Relaxed structures: H4NF

The amount of O in H4NF was varied, by putting it in place of one N atom in cells of 48 and 24 atoms. In each cell the atoms and the lattice relaxed.

H4NF (P63mc), relaxed in r2SCAN (VASP):
{"group": "P6_3mc", "cell": {"a": 4.414, "c": 7.128}, "sites": [["F", "2b", "1/3", "2/3", 0.9972], ["H", "2b", "1/3", "2/3", 0.2286], ["H", "6c", 0.0761, 0.5381, 0.4232], ["N", "2b", "1/3", "2/3", 0.3748]]}

H4NF (P63mc), relaxed in revPBE (GPAW):
{"group": "P6_3mc", "cell": {"a": 4.474, "c": 7.268}, "sites": [["F", "2b", "1/3", "2/3", 0.9982], ["H", "2b", "1/3", "2/3", 0.2299], ["H", "6c", 0.0777, 0.5389, 0.4225], ["N", "2b", "1/3", "2/3", 0.3745]]}

O substituting for N in H4NF (P63mc), 12.5% O, relaxed in r2SCAN (VASP) (doubtful):
48
Lattice="-4.4333 -0.0302 -7.1431 4.4333 -0.0302 -7.1431 4.4333 -7.6881 -0.0327" pbc="T T T"
O 4.433 -5.261 -11.673
N 2.114 -1.294 -11.668
H 3.531 -5.762 -11.296
H 1.278 -1.813 -11.303
F 2.464 -6.331 -10.852
F 0 -2.624 -10.724
H 2.277 -6.387 -9.079
H 6.59 -6.387 -9.079
H 4.433 -2.681 -9.033
H 0 -2.634 -9.046
N 2.256 -6.437 -8.047
N 6.61 -6.437 -8.047
N 0 -2.593 -8.005
N 4.433 -2.624 -8.01
H 2.246 -7.439 -7.745
H 6.621 -7.439 -7.745
H 1.411 -5.97 -7.682
H 3.105 -5.955 -7.67
H 5.761 -5.955 -7.67
H 7.456 -5.97 -7.682
H -0.855 -2.09 -7.68
H 0.855 -2.09 -7.68
H 3.578 -2.112 -7.696
H 5.289 -2.112 -7.696
H 4.433 -3.599 -7.63
H 0 -3.548 -7.614
F -2.234 -1.307 -7.191
F 2.234 -1.307 -7.191
F 4.433 -5.165 -7.127
F 0 -5.2 -6.903
H 0 -5.234 -5.648
H -2.309 -1.274 -5.575
H 2.309 -1.274 -5.575
H 4.433 -5.138 -5.507
N 4.433 -5.132 -4.459
N 2.32 -1.264 -4.525
H 0.902 -5.731 -4.153
H 3.156 -1.783 -4.16
H -1.472 -1.733 -4.189
H 1.472 -1.733 -4.189
H -2.34 -0.286 -4.186
H 2.34 -0.286 -4.186
H 3.582 -5.612 -4.125
H 5.284 -5.612 -4.125
H 4.433 -4.146 -4.11
H 0 -3.934 -4.109
F 0 -2.941 -3.792
F 1.969 -6.3 -3.709

O substituting for N in H4NF (P63mc), 12.5% O, relaxed in PBE (VASP):
48
Lattice="-4.4737 -0.0253 -7.2408 4.4737 -0.0253 -7.2408 4.4737 -7.7482 -0.0276" pbc="T T T"
O 4.474 -5.278 -11.82
N 2.134 -1.31 -11.836
H 1.289 -1.83 -11.465
H 3.551 -5.796 -11.435
F 2.497 -6.368 -10.995
F 0 -2.635 -10.866
H 2.294 -6.427 -9.182
H 6.654 -6.427 -9.182
H 4.474 -2.698 -9.159
H 0 -2.647 -9.165
N 2.276 -6.479 -8.142
N 6.672 -6.479 -8.142
N 0 -2.604 -8.115
N 4.474 -2.638 -8.127
H 2.265 -7.49 -7.838
H 6.683 -7.49 -7.838
H 1.424 -6.008 -7.77
H 3.134 -5.993 -7.763
H 5.814 -5.993 -7.763
H 7.523 -6.008 -7.77
H -0.863 -2.097 -7.787
H 0.863 -2.097 -7.787
H 3.611 -2.121 -7.81
H 0 -3.566 -7.718
H 4.474 -3.619 -7.741
F -2.256 -1.311 -7.285
F 2.256 -1.311 -7.285
F 4.474 -5.197 -7.216
F 0 -5.228 -6.984
H 0 -5.258 -5.705
H -2.331 -1.291 -5.656
H 2.331 -1.291 -5.656
H 4.474 -5.165 -5.587
N 2.34 -1.285 -4.596
N 4.474 -5.159 -4.529
H -1.487 -1.762 -4.26
H 1.487 -1.762 -4.26
H -2.358 -0.3 -4.251
H 2.358 -0.3 -4.251
H 0.923 -5.77 -4.194
H 3.617 -5.644 -4.192
H 5.331 -5.644 -4.192
H 4.474 -4.164 -4.173
H 0 -3.982 -4.16
H 3.185 -1.805 -4.224
F 1.976 -6.343 -3.754
F 0 -2.96 -3.828
H 0.863 -2.096 -0.569

O substituting for N in H4NF (P63mc), 12.5% O, relaxed in revPBE (GPAW):
48
Lattice="-4.5123 -0.0441 -7.2958 4.5123 -0.0441 -7.2958 4.5123 -7.8595 -0.0476" pbc="T T T"
O 4.512 -5.429 -11.975
N 2.121 -1.327 -11.927
H 3.602 -5.933 -11.585
H 1.288 -1.865 -11.558
F 2.528 -6.497 -11.107
F 0 -2.712 -10.957
H 2.335 -6.557 -9.267
H 6.69 -6.557 -9.267
H 0 -2.71 -9.227
H 4.512 -2.735 -9.175
N 2.31 -6.603 -8.228
N 6.715 -6.603 -8.228
N 0 -2.672 -8.178
N 4.512 -2.689 -8.144
H 2.3 -7.612 -7.92
H 6.725 -7.612 -7.92
H 1.451 -6.135 -7.868
H 7.574 -6.135 -7.868
H 3.16 -6.111 -7.843
H 5.865 -6.111 -7.843
H 4.512 -3.675 -7.772
H 0 -3.638 -7.79
H -0.861 -2.166 -7.847
H 0.861 -2.166 -7.847
H 3.648 -2.173 -7.829
H 5.376 -2.173 -7.829
F 4.512 -5.287 -7.279
F -2.267 -1.351 -7.335
F 2.267 -1.351 -7.335
F 0 -5.343 -7.098
H 0 -5.388 -5.782
H -2.366 -1.304 -5.691
H 2.366 -1.304 -5.691
H 4.512 -5.252 -5.63
N 4.512 -5.246 -4.572
N 2.391 -1.283 -4.632
H 0.911 -5.889 -4.289
H 3.224 -1.821 -4.262
H -1.53 -1.729 -4.278
H 1.53 -1.729 -4.278
H -2.428 -0.294 -4.297
H 2.428 -0.294 -4.297
H 3.657 -5.733 -4.236
H 5.367 -5.733 -4.236
H 4.512 -4.252 -4.215
H 0 -4.018 -4.21
F 0 -3.05 -3.873
F 1.984 -6.453 -3.811
